Relaxed structures: CdGa2S4

In CdGa2S4, one Cd atom in 5 was replaced by Al or Sb. All runs used one cell of 35 atoms, in which the atoms and the lattice relaxed.

Al substituting for Cd in CdGa2S4 (I-4), 1 in 5, relaxed in PBEsol (GPAW):
{"group": "I-4", "cell": {"a": 12.267, "c": 10.391}, "sites": [["Al", "2a", 0, 0, 0], ["Cd", "8g", 0.0975, 0.3018, 0.4951], ["Ga", "2b", 0, 0, 0.5], ["Ga", "2d", 0, 0.5, 0.75], ["Ga", "8g", 0.1012, 0.2999, 0.9987], ["Ga", "8g", 0.1051, 0.8055, 0.2511], ["S", "8g", 0.0387, 0.1442, 0.6353], ["S", "8g", 0.0422, 0.6557, 0.8642], ["S", "8g", 0.0473, 0.1475, 0.1249], ["S", "8g", 0.0626, 0.6453, 0.3564], ["S", "8g", 0.2405, 0.7427, 0.6391]]}

Sb substituting for Cd in CdGa2S4 (I-4), 1 in 5, spin-polarized, relaxed in PBEsol (GPAW):
{"group": "I-4", "cell": {"a": 12.727, "c": 9.909}, "sites": [["Cd", "8g", 0.1053, 0.2954, 0.4945], ["Ga", "2b", 0, 0, 0.5], ["Ga", "2c", 0, 0.5, 0.25], ["Ga", "8g", 0.0966, 0.7976, 0.7522], ["Ga", "8g", 0.1023, 0.3109, 0.0057], ["S", "8g", 0.0408, 0.6531, 0.14], ["S", "8g", 0.0482, 0.1363, 0.3587], ["S", "8g", 0.0517, 0.6488, 0.633], ["S", "8g", 0.0589, 0.174, 0.8674], ["S", "8g", 0.24, 0.2538, 0.1412], ["Sb", "2a", 0, 0, 0]]}
